Fe2Pt2Al (C2/m)

Fe2Pt2Al was derived from Ni4Al (I4/m) by replacing 50% of the Ni by Pt in an ordered pattern, then replacing Ni by Fe.

How was it computed?
Structure relaxed by PBEsol in our DFT code. Also run on that structure: LDA+SOC (VASP). Relaxed separately: the machine-learned potential MACE-MPA-0.

Computing times, on virtual CPUs of a shared AMD EPYC server
Method | k-points | One run
PBEsol (our DFT code) | 11×11×8 | 96 s on 1 CPU
LDA+SOC (VASP) | 11×11×8 | not given
TASK (VASP) | 11×11×8 | not given
MACE-MPA-0 | n/a | under 1 s on 1 CPU
One run is the wall time to compute the 5-atom cell from scratch, at fixed geometry with those k-points, plus any analysis of its bands, orbitals and charges, which differs between methods.

The density of states is a broadened average over interpolated bands, and can be 20% or more from the value at the Fermi level itself. Bulk Fe2Pt2Al was computed with parallel spins. At its relaxed geometry under PBEsol, the lower of two antiparallel starts ends about 70 meV per magnetic atom higher, and no other order was tried.

Where are the atoms?
The crystal is monoclinic (C2/m). Its primitive cell in POSCAR format:
Fe2Pt2Al
1.0
3.0219 2.8053 -1.8657
3.0219 2.8053 1.8657
0.1641 -5.7707 0
Al Pt Fe
1 2 2
Direct
0 0 0
0.4089 0.4089 0.2001
0.5911 0.5911 0.7999
0.1976 0.1976 0.5928
0.8024 0.8024 0.4072

What does the calculation predict?
Property | Method and value
Formation energy (eV/atom) | PBEsol gives −0.405, MACE-MPA-0 gives −0.459
Spin moment per atom (μB) | PBEsol gives 1.11, LDA+SOC gives 1.03
Volume per atom (Å³) | PBEsol gives 13.36, MACE-MPA-0 gives 13.96
Bulk modulus (GPa) | PBEsol gives 204, MACE-MPA-0 gives 188
Density of states at E_F (states/eV per atom) | PBEsol gives 0.73, LDA+SOC gives 0.86

It has no band gap in PBEsol, and the states at the Fermi level are mainly Fe d and Pt d. TASK in the program VASP disagrees on the density of states at E_F, giving 0.50 states/eV per atom. r2SCAN in our DFT code has no result, as it relaxes the crystal to another structure.

What is known of its stability?
At 0 K, PBEsol finds no imaginary vibration at the zone centre.